Relaxed structures: InBAlAs3

Films of InBAlAs3 with (100) faces were cut to different thicknesses. Each has the bulk's composition, and bare surfaces. Indices refer to the conventional cell of the ordered crystal (Imm2). The in-plane lattice was held at the bulk's, and all atoms relaxed.

The (100) surface of InBAlAs3 (Imm2), 3.8 Å film, relaxed in PBEsol (GPAW):
12
Lattice="17.1871 0 0 0 3.8491 0 0 0 14.9113" pbc="T T F"
As 12.718 0 5.613
As 1.757 0 5.784
Al 13.981 1.925 6.303
B 17.108 0 6.604
As 16.232 1.925 7.092
In 2.656 1.925 7.201
In 11.25 0 7.711
As 7.638 0 7.819
B 8.514 1.925 8.307
Al 5.387 0 8.608
As 10.351 1.925 9.127
As 4.124 1.925 9.298

The (100) surface of InBAlAs3 (Imm2), 5.7 Å film, relaxed in PBEsol (GPAW):
18
Lattice="17.1871 0 0 0 3.8491 0 0 0 16.8225" pbc="T T F"
As 12.968 0 6.039
As 7.562 0 6.322
As 0.863 0 6.433
In 2.558 1.925 6.806
Al 14.203 1.925 6.795
B 8.377 1.925 7.042
B 0.117 0 8.411
Al 6.229 0 8.411
In 11.766 0 8.411
As 4.645 1.925 8.411
As 9.884 1.925 8.411
As 16.089 1.925 8.411
B 8.377 1.925 9.781
In 2.558 1.925 10.017
Al 14.203 1.925 10.028
As 0.863 0 10.389
As 7.562 0 10.5
As 12.968 0 10.784

The (100) surface of InBAlAs3 (Imm2), 7.6 Å film, relaxed in PBEsol (GPAW):
24
Lattice="17.1871 0 0 0 3.8491 0 0 0 18.7338" pbc="T T F"
As 12.876 0 6.173
As 7.816 0 6.284
As 0.734 0 6.406
In 2.37 1.925 6.857
Al 14.091 1.925 6.98
B 8.508 1.925 7.106
Al 6.135 0 8.09
As 4.614 1.925 8.111
B 17.166 0 8.359
In 11.593 0 8.465
As 16.004 1.925 8.498
As 9.808 1.925 8.675
As 1.214 0 10.059
As 7.41 0 10.235
In 3 1.925 10.269
B 8.573 1.925 10.375
As 13.208 0 10.623
Al 14.729 1.925 10.644
B 17.101 0 11.628
Al 5.498 0 11.754
In 10.964 0 11.877
As 9.328 1.925 12.328
As 16.41 1.925 12.449
As 4.283 1.925 12.56

The (100) surface of InBAlAs3 (Imm2), 9.6 Å film, relaxed in PBEsol (GPAW):
30
Lattice="17.1871 0 0 0 3.8491 0 0 0 20.645" pbc="T T F"
As 12.981 0 5.999
As 7.591 0 6.245
As 0.807 0 6.59
Al 14.146 1.925 6.871
In 2.453 1.925 6.983
B 8.3 1.925 7.063
In 11.485 0 8.165
Al 6.174 0 8.252
As 4.647 1.925 8.281
As 16.024 1.925 8.444
B 17.178 0 8.523
As 9.733 1.925 8.506
As 1.103 0 10.323
As 7.528 0 10.323
As 12.965 0 10.323
In 2.929 1.925 10.323
B 8.697 1.925 10.323
Al 14.437 1.925 10.323
B 17.178 0 12.122
As 9.733 1.925 12.139
As 16.024 1.925 12.201
Al 6.174 0 12.393
As 4.647 1.925 12.364
In 11.485 0 12.48
B 8.3 1.925 13.582
In 2.453 1.925 13.662
Al 14.146 1.925 13.774
As 0.807 0 14.055
As 7.591 0 14.4
As 12.981 0 14.646
